Relaxed structures: W2Mo2SSe7

Biaxial strain was applied to W2Mo2SSe7 in the (0001) plane. Positive strain is tensile. The atoms and the rest of the lattice relaxed, so that the only stress is the imposed one.

W2Mo2SSe7 (P3m1), -0.8% biaxial strain in the (0001) plane, relaxed in PBE+D3(BJ) (VASP):
{"group": "P3m1", "cell": {"a": 3.237, "c": 25.424}, "sites": [["Mo", "1a", 0, 0, 0.6268], ["Mo", "1b", "1/3", "2/3", 0.8791], ["S", "1a", 0, 0, 0.9389], ["Se", "1a", 0, 0, 0.3076], ["Se", "1a", 0, 0, 0.4416], ["Se", "1a", 0, 0, 0.8121], ["Se", "1b", "1/3", "2/3", 0.0549], ["Se", "1b", "1/3", "2/3", 0.1889], ["Se", "1b", "1/3", "2/3", 0.5603], ["Se", "1b", "1/3", "2/3", 0.6933], ["W", "1a", 0, 0, 0.1219], ["W", "1b", "1/3", "2/3", 0.3747]]}

W2Mo2SSe7 (P3m1), -1.6% biaxial strain in the (0001) plane, relaxed in PBE+D3(BJ) (VASP):
{"group": "P3m1", "cell": {"a": 3.211, "c": 25.504}, "sites": [["Mo", "1a", 0, 0, 0.6268], ["Mo", "1b", "1/3", "2/3", 0.8791], ["S", "1a", 0, 0, 0.9391], ["Se", "1a", 0, 0, 0.3074], ["Se", "1a", 0, 0, 0.4418], ["Se", "1a", 0, 0, 0.812], ["Se", "1b", "1/3", "2/3", 0.0547], ["Se", "1b", "1/3", "2/3", 0.189], ["Se", "1b", "1/3", "2/3", 0.5601], ["Se", "1b", "1/3", "2/3", 0.6934], ["W", "1a", 0, 0, 0.1219], ["W", "1b", "1/3", "2/3", 0.3746]]}

W2Mo2SSe7 (P3m1), -2.4% biaxial strain in the (0001) plane, relaxed in PBE+D3(BJ) (VASP):
{"group": "P3m1", "cell": {"a": 3.185, "c": 25.586}, "sites": [["Mo", "1a", 0, 0, 0.6268], ["Mo", "1b", "1/3", "2/3", 0.8791], ["S", "1a", 0, 0, 0.9393], ["Se", "1a", 0, 0, 0.3072], ["Se", "1a", 0, 0, 0.442], ["Se", "1a", 0, 0, 0.8118], ["Se", "1b", "1/3", "2/3", 0.0545], ["Se", "1b", "1/3", "2/3", 0.1892], ["Se", "1b", "1/3", "2/3", 0.5599], ["Se", "1b", "1/3", "2/3", 0.6936], ["W", "1a", 0, 0, 0.1219], ["W", "1b", "1/3", "2/3", 0.3746]]}

W2Mo2SSe7 (P3m1), -2.4% biaxial strain in the (0001) plane, other dimensions held, relaxed in PBE+D3(BJ) (VASP):
{"group": "P3m1", "cell": {"a": 3.185, "c": 25.343}, "sites": [["Mo", "1a", 0, 0, 0.6269], ["Mo", "1b", "1/3", "2/3", 0.8791], ["S", "1a", 0, 0, 0.9398], ["Se", "1a", 0, 0, 0.3067], ["Se", "1a", 0, 0, 0.4426], ["Se", "1a", 0, 0, 0.8113], ["Se", "1b", "1/3", "2/3", 0.0538], ["Se", "1b", "1/3", "2/3", 0.1897], ["Se", "1b", "1/3", "2/3", 0.5594], ["Se", "1b", "1/3", "2/3", 0.6942], ["W", "1a", 0, 0, 0.1218], ["W", "1b", "1/3", "2/3", 0.3747]]}
